Relaxed structures: BiI

Biaxial strain was applied to BiI in the (100) plane. Positive strain is tensile. The atoms and the rest of the lattice relaxed, so that the only stress is the imposed one.

BiI (C2/m), relaxed in optB88-vdW (SIESTA):
{"group": "C2/m", "cell": {"a": 14.756, "b": 4.453, "c": 10.641, "beta": 108.66}, "sites": [["Bi", "4i", 0.1752, 0, 0.9873], ["Bi", "4i", 0.2029, 0, 0.2898], ["I", "4i", 0.0421, 0.5, 0.2275], ["I", "4i", 0.1354, 0, 0.6165]]}

BiI (C2/m), -0.5% biaxial strain in the (100) plane, relaxed in r2SCAN+D3(BJ) (VASP):
{"group": "C2/m", "cell": {"a": 14.902, "b": 4.356, "c": 10.551, "beta": 108.48}, "sites": [["Bi", "4i", 0.1775, 0, 0.9896], ["Bi", "4i", 0.2069, 0, 0.2899], ["I", "4i", 0.05, 0.5, 0.2265], ["I", "4i", 0.1355, 0, 0.6192]]}

BiI (C2/m), -0.5% biaxial strain in the (100) plane, relaxed in rev-vdW-DF2 (VASP):
{"group": "C2/m", "cell": {"a": 14.776, "b": 4.373, "c": 10.531, "beta": 108.8}, "sites": [["Bi", "4i", 0.1756, 0, 0.9859], ["Bi", "4i", 0.2031, 0, 0.2885], ["I", "4i", 0.0437, 0.5, 0.2239], ["I", "4i", 0.1365, 0, 0.6161]]}

BiI (C2/m), -0.5% biaxial strain in the (100) plane, relaxed in optB88-vdW (SIESTA):
{"group": "C2/m", "cell": {"a": 14.822, "b": 4.431, "c": 10.586, "beta": 108.7}, "sites": [["Bi", "4i", 0.1752, 0, 0.9869], ["Bi", "4i", 0.2033, 0, 0.2908], ["I", "4i", 0.0426, 0.5, 0.2281], ["I", "4i", 0.135, 0, 0.6162]]}

BiI (C2/m), +0.5% biaxial strain in the (100) plane, relaxed in r2SCAN+D3(BJ) (VASP):
{"group": "C2/m", "cell": {"a": 14.767, "b": 4.4, "c": 10.657, "beta": 108.36}, "sites": [["Bi", "4i", 0.1773, 0, 0.9898], ["Bi", "4i", 0.2053, 0, 0.2871], ["I", "4i", 0.0482, 0.5, 0.2244], ["I", "4i", 0.1373, 0, 0.6201]]}

BiI (C2/m), +0.5% biaxial strain in the (100) plane, relaxed in rev-vdW-DF2 (VASP):
{"group": "C2/m", "cell": {"a": 14.646, "b": 4.417, "c": 10.637, "beta": 108.77}, "sites": [["Bi", "4i", 0.1755, 0, 0.9864], ["Bi", "4i", 0.202, 0, 0.2862], ["I", "4i", 0.0423, 0.5, 0.2221], ["I", "4i", 0.1379, 0, 0.617]]}

BiI (C2/m), +0.5% biaxial strain in the (100) plane, relaxed in optB88-vdW (SIESTA):
{"group": "C2/m", "cell": {"a": 14.683, "b": 4.476, "c": 10.693, "beta": 108.6}, "sites": [["Bi", "4i", 0.1751, 0, 0.9877], ["Bi", "4i", 0.2024, 0, 0.2887], ["I", "4i", 0.0414, 0.5, 0.2267], ["I", "4i", 0.136, 0, 0.6168]]}

BiI (C2/m), +1% biaxial strain in the (100) plane, relaxed in r2SCAN+D3(BJ) (VASP):
{"group": "C2/m", "cell": {"a": 14.699, "b": 4.422, "c": 10.71, "beta": 108.3}, "sites": [["Bi", "4i", 0.1772, 0, 0.99], ["Bi", "4i", 0.2045, 0, 0.2858], ["I", "4i", 0.0474, 0.5, 0.2231], ["I", "4i", 0.1381, 0, 0.6206]]}

BiI (C2/m), +1% biaxial strain in the (100) plane, relaxed in rev-vdW-DF2 (VASP):
{"group": "C2/m", "cell": {"a": 14.585, "b": 4.439, "c": 10.69, "beta": 108.74}, "sites": [["Bi", "4i", 0.1755, 0, 0.9868], ["Bi", "4i", 0.2015, 0, 0.2851], ["I", "4i", 0.0418, 0.5, 0.2211], ["I", "4i", 0.1385, 0, 0.6175]]}

BiI (C2/m), +1% biaxial strain in the (100) plane, relaxed in optB88-vdW (SIESTA):
{"group": "C2/m", "cell": {"a": 14.612, "b": 4.498, "c": 10.747, "beta": 108.56}, "sites": [["Bi", "4i", 0.175, 0, 0.988], ["Bi", "4i", 0.2019, 0, 0.2876], ["I", "4i", 0.0407, 0.5, 0.2258], ["I", "4i", 0.1366, 0, 0.6173]]}

BiI (C2/m), +1% biaxial strain in the (100) plane, other dimensions held, relaxed in r2SCAN+D3(BJ) (VASP):
{"group": "C2/m", "cell": {"a": 14.837, "b": 4.422, "c": 10.71, "beta": 108.44}, "sites": [["Bi", "4i", 0.1778, 0, 0.9897], ["Bi", "4i", 0.2049, 0, 0.2857], ["I", "4i", 0.0489, 0.5, 0.2232], ["I", "4i", 0.1387, 0, 0.6207]]}

BiI (C2/m), +1% biaxial strain in the (100) plane, other dimensions held, relaxed in rev-vdW-DF2 (VASP):
{"group": "C2/m", "cell": {"a": 14.728, "b": 4.439, "c": 10.69, "beta": 108.98}, "sites": [["Bi", "4i", 0.176, 0, 0.9862], ["Bi", "4i", 0.2019, 0, 0.2848], ["I", "4i", 0.0432, 0.5, 0.221], ["I", "4i", 0.1391, 0, 0.6176]]}

BiI (C2/m), +1% biaxial strain in the (100) plane, other dimensions held, relaxed in optB88-vdW (SIESTA):
{"group": "C2/m", "cell": {"a": 14.772, "b": 4.498, "c": 10.746, "beta": 108.82}, "sites": [["Bi", "4i", 0.1756, 0, 0.9874], ["Bi", "4i", 0.2023, 0, 0.2874], ["I", "4i", 0.0423, 0.5, 0.2256], ["I", "4i", 0.1372, 0, 0.6174]]}
